Monoclinic Sn4Si3C from first principles

This crystal was built from Ge4Si3C (Pm; itself made from Ge by substitution) by replacing Ge by Sn.

How was it computed?
We optimised the atoms and lattice with plane-wave PBE in VASP, keeping the symmetry. For comparison we relaxed it with the machine-learned potential PET-OMAD-S and revTPSS (VASP).

Computing times, on virtual CPUs of a shared server
Method | k-points | One run
PBE (VASP) | 6×9×6 | 3.6 min on 4 CPUs
revTPSS (VASP) | 6×9×6 | 3.2 min on 8 CPUs
PET-OMAD-S | n/a | under 1 s on 1 CPU
One run is the wall time to compute the 8-atom cell from scratch, at fixed geometry with those k-points, plus any analysis of its bands, orbitals and charges, which differs between methods.

An atom moved by 1.1 Å as the cell relaxed, so its bonds may not be those that it was built with. The cell's proportions changed by 60% as it relaxed. A machine-learned potential finds that this structure, once disturbed, distorts and gains at least 28 meV per atom. The density of states is a broadened average over interpolated bands, and can be 20% or more from the value at the Fermi level itself. The formation energy's elemental references include diamond-cubic C.

What does the calculation predict?
Property | PBE | PET-OMAD-S | revTPSS
Formation energy (eV/atom) | 0.272 | 0.242 | 0.187
Volume per atom (Å³) | 22.50 | 21.37 | 21.46
Bulk modulus (GPa) | n/a | 59 | n/a
Density of states at E_F (states/eV per atom) | 0.30 | n/a | 0.30

It has no band gap in PBE. The tight-binding model GFN1-xTB disagrees on the bulk modulus, giving 113 GPa.

What is known of its stability?
At 0 K, local-orbital rev-vdW-DF2 in the program CP2K finds no imaginary vibration at the zone centre, though PET-OMAD-S finds it unstable, with imaginary vibration in a supercell of 64 atoms (down to 148i cm⁻¹). In PBE it is unstable against its elements.

Where are the atoms?
The crystal is monoclinic (Pm). Its primitive cell in POSCAR format:
Sn4Si3C
1.0
6.6799 0 0.1368
0 3.1965 0
-2.0933 0 8.3869
C Si Sn
1 3 4
Direct
0.4862 0.5 0.9886
0.0056 0 0.9703
0.368 0 0.0467
0.4761 0.5 0.7703
0.818 0.5 0.1566
0.4402 0 0.3657
0.7663 0 0.6755
0.1396 0.5 0.5262